BaCdSi (P-6m2)

This crystal was modelled from BaSnSi (P3m1; itself made from BaSi2 by substitution) by replacing Sn by Cd.

PBEsol: plane-wave DFT (VASP), gave the structure
PET-OMat-S: machine-learned potential, relaxed for itself
r2SCAN: meta-GGA DFT (GPAW), relaxed for itself
PW91: plane-wave DFT (GPAW), relaxed for itself

Computing times, on virtual CPUs of a shared server
Method | k-points | One run
PBEsol (VASP) | 11×11×7 | not given
PW91 (GPAW) | 11×11×7 | 41 s on 2 CPUs
r2SCAN (GPAW) | 11×11×7 | 1.9 min on 2 CPUs
PET-OMat-S | n/a | under 1 s on 1 CPU
One run is the wall time to compute the 3-atom cell from scratch, at fixed geometry with those k-points, plus any analysis of its bands, orbitals and charges, which differs between methods.

The density of states is a broadened average over interpolated bands, and can be 20% or more from the value at the Fermi level itself. The Fermi velocity is from interpolated bands, which at times puts it 10 to 20% too low.

data_BaCdSi
_symmetry_space_group_name_H-M 'P-6m2'
_symmetry_Int_Tables_number 187
_cell_length_a 4.54
_cell_length_b 4.54
_cell_length_c 4.882
_cell_angle_alpha 90
_cell_angle_beta 90
_cell_angle_gamma 120
loop_
_atom_site_label
_atom_site_fract_x
_atom_site_fract_y
_atom_site_fract_z
Si1 0.6667 0.3333 0.5
Cd1 0 0 0.5
Ba1 0.3333 0.6667 0

At 0 K, PBEsol finds no imaginary vibration at the zone centre.

Property | Method and value
Formation energy (eV/atom) | PBEsol gives −0.343, PET-OMat-S gives −0.309, PW91 gives −0.349
Volume per atom (Å³) | PBEsol gives 29.05, PET-OMat-S gives 30.41, r2SCAN gives 30.08, PW91 gives 30.31
Bulk modulus (GPa) | PBEsol gives 44, PET-OMat-S gives 38
Density of states at E_F (states/eV per atom) | PBEsol gives 0.39, r2SCAN gives 0.28, PW91 gives 0.36
Shear modulus (GPa) | PBEsol gives 28, PET-OMat-S gives 25
Debye temperature from elasticity (K) | PBEsol gives 246, PET-OMat-S gives 236
Highest phonon at Γ (cm⁻¹) | PBEsol gives 253, PET-OMat-S gives 238
Mean Fermi velocity (10⁵ m/s) | PBEsol gives 2.5, r2SCAN gives 2.8, PW91 gives 2.6

It has no band gap in PBEsol.